Relaxed structures: Ni6Cu7Al

The amount of Au in Ni6Cu7Al was varied, by putting it in place of one Ni atom (site 6 of 6) in cells of 28 and 14 atoms. In each cell the atoms and the lattice relaxed.

Au substituting for Ni (site 6 of 6) in Ni6Cu7Al (Amm2), 8.33% Au, spin-polarized, relaxed in PBEsol:
28
Lattice="4.1324 2.5527 -0.0005 -4.1324 2.5527 -0.0005 0 -1.2793 14.9888" pbc="T T T"
Cu 0 1.276 0.73
Cu 0 3.829 0.729
Au -2.066 2.552 1.447
Ni 2.066 2.552 1.375
Ni -0.045 -0.001 2.973
Ni 0.045 2.552 2.973
Cu -2.066 1.25 3.636
Cu 2.066 1.301 3.636
Ni 0 1.275 5.053
Ni 0 3.827 5.053
Cu -2.066 2.552 5.721
Cu 2.066 2.551 5.733
Cu 0.001 -0.002 7.184
Cu -0.001 2.551 7.184
Cu -2.066 1.275 7.86
Cu 2.066 1.274 7.862
Ni 0.001 1.274 9.318
Ni -0.001 3.827 9.317
Ni -2.066 2.548 9.94
Ni 2.066 2.554 9.94
Cu 0 -0.002 11.385
Cu 0 2.551 11.385
Ni 2.066 1.275 12.044
Ni -2.066 1.275 12.064
Cu -0.001 1.274 13.494
Cu 0.001 3.827 13.493
Al 2.066 2.534 14.15
Al -2.066 2.568 14.151

Au substituting for Ni (site 6 of 6) in Ni6Cu7Al (Amm2), 8.33% Au, spin-polarized, relaxed in r2SCAN (doubtful):
28
Lattice="4.1481 2.5646 -0.001 -4.1481 2.5646 -0.001 0 -1.2882 15.0334" pbc="T T T"
Cu 0 1.281 0.729
Cu 0 3.846 0.728
Au -2.074 2.564 1.449
Ni 2.074 2.564 1.376
Ni -0.047 -0.002 2.993
Ni 0.047 2.563 2.992
Cu -2.074 1.254 3.643
Cu 2.074 1.307 3.644
Ni 0 1.28 5.061
Ni 0 3.845 5.06
Cu -2.074 2.563 5.733
Cu 2.074 2.562 5.745
Cu 0.001 -0.003 7.207
Cu -0.001 2.562 7.206
Cu -2.074 1.28 7.875
Cu 2.074 1.279 7.877
Ni 0.001 1.278 9.353
Ni -0.001 3.843 9.352
Ni -2.074 2.557 9.965
Ni 2.074 2.565 9.965
Cu 0 -0.004 11.427
Cu 0 2.56 11.426
Ni -2.074 1.278 12.1
Ni 2.074 1.278 12.079
Cu -0.001 1.277 13.536
Cu 0.001 3.842 13.535
Al 2.074 2.542 14.19
Al -2.074 2.578 14.19

Au substituting for Ni (site 6 of 6) in Ni6Cu7Al (Amm2), 16.7% Au, spin-polarized, relaxed in PBEsol:
14
Lattice="0 -2.6054 0 4.1257 0 0 0 1.3027 15.1001" pbc="T T T"
Cu 0 -1.303 0.621
Au 2.063 0 1.472
Ni 0 0 3.113
Cu 2.063 -1.303 3.754
Ni 0 -1.303 5.178
Cu 2.063 0 5.811
Cu 0 0 7.291
Cu 2.063 -1.303 7.916
Ni 0 -1.303 9.403
Ni 2.063 0 9.97
Cu 0 0 11.444
Ni 2.063 -1.303 12.06
Cu 0 -1.303 13.53
Al 2.063 0 14.137

Au substituting for Ni (site 6 of 6) in Ni6Cu7Al (Amm2), 16.7% Au, spin-polarized, relaxed in r2SCAN (doubtful):
14
Lattice="0 -2.6149 0 4.1408 0 0 0 1.3075 15.1796" pbc="T T T"
Cu 0 -1.307 0.605
Au 2.07 0 1.481
Ni 0 0 3.158
Cu 2.07 -1.307 3.777
Ni 0 -1.307 5.205
Cu 2.07 0 5.842
Cu 0 0 7.334
Cu 2.07 -1.307 7.952
Ni 0 -1.307 9.458
Ni 2.07 0 10.019
Cu 0 0 11.507
Ni 2.07 -1.307 12.12
Cu 0 -1.307 13.595
Al 2.07 0 14.204
